Sb2Sr2MgFe2O8 (I4/mmm)

This crystal was derived from Bi2Sr2CaCu2O8 (I4/mmm) by replacing Bi by Sb, then replacing Cu by Fe, then replacing Ca by Mg.

PBE+D3(BJ): plane-wave DFT, gave the structure
r2SCAN+rVV10: meta-GGA DFT, at the PBE+D3(BJ) geometry

Computing times, on virtual CPUs of a shared Intel Xeon (Granite Rapids) server
Method | k-points | One run
PBE+D3(BJ) | 8×8×8 | 2.4 min on 2 CPUs
r2SCAN+rVV10 | 8×8×8 | 2.6 min on 4 CPUs
One run is the wall time to compute the 15-atom cell from scratch, at fixed geometry with those k-points, plus any analysis of its bands, orbitals and charges, which differs between methods.

A machine-learned potential finds that this structure, once disturbed, distorts and gains at least 150 meV per atom. The density of states is a broadened average over interpolated bands, and can be 20% or more from the value at the Fermi level itself. PBE+D3(BJ) often misses the gap of magnetic compounds like this one. The spins were started parallel, and another order may lie lower. A review of the runs doubts the density of states, as the average over energy may be far from the value at the Fermi level itself, and can even change the other way.

The crystal is tetragonal (I4/mmm). Its primitive cell in POSCAR format:
Sb2Sr2MgFe2O8
1.0
0 -3.6541 0
-3.6541 0 0
1.8271 -1.8271 -15.0405
O Mg Fe Sr Sb
8 1 2 2 2
Direct
0.1964 0.8036 0.6073
0.4538 0.0462 0.0925
0.5462 0.9538 0.9075
0.8036 0.1964 0.3927
0.3661 0.6339 0.2678
0.6339 0.3661 0.7322
0.9538 0.5462 0.0925
0.0462 0.4538 0.9075
0 0 0
0.5408 0.4592 0.9183
0.4592 0.5408 0.0817
0.8877 0.1123 0.2246
0.1123 0.8877 0.7754
0.2997 0.7003 0.4006
0.7003 0.2997 0.5994

Property | Method and value
Formation energy (eV/atom) | PBE+D3(BJ) gives −1.759
Spin moment per atom (μB) | PBE+D3(BJ) gives 0.37, r2SCAN+rVV10 gives 0.44
Volume per atom (Å³) | PBE+D3(BJ) gives 13.39
Density of states within 0.4 eV of E_F (states/eV per atom) | PBE+D3(BJ) gives 0.29, r2SCAN+rVV10 gives 0.21

It has no band gap in PBE+D3(BJ), and the states at the Fermi level are mainly Fe d.